Relaxed structures: CsRbGe2Cl6

In CsRbGe2Cl6, every Rb atom was replaced by K, Ag or Tl. Each began in the structure of CsRbGe2Cl6, and the atoms and the lattice relaxed within its symmetry.

CsRbGe2Cl6 (P4/mmm), unstable to distortion according to a learned potential, relaxed in PBEsol (Quantum ESPRESSO):
{"group": "P4/mmm", "cell": {"a": 5.186, "c": 10.428}, "sites": [["Cl", "1a", 0, 0, 0], ["Cl", "1b", 0, 0, 0.5], ["Cl", "4i", 0, 0.5, 0.2453], ["Cs", "1d", 0.5, 0.5, 0.5], ["Ge", "2g", 0, 0, 0.2483], ["Rb", "1c", 0.5, 0.5, 0]]}

CsKGe2Cl6 (P4/mmm), held on the lattice of CsRbGe2Cl6, relaxed in PBEsol (Quantum ESPRESSO):
{"group": "P4/mmm", "cell": {"a": 5.186, "c": 10.428}, "sites": [["Cl", "1a", 0, 0, 0], ["Cl", "1b", 0, 0, 0.5], ["Cl", "4i", 0, 0.5, 0.2424], ["Cs", "1d", 0.5, 0.5, 0.5], ["Ge", "2g", 0, 0, 0.2471], ["K", "1c", 0.5, 0.5, 0]]}
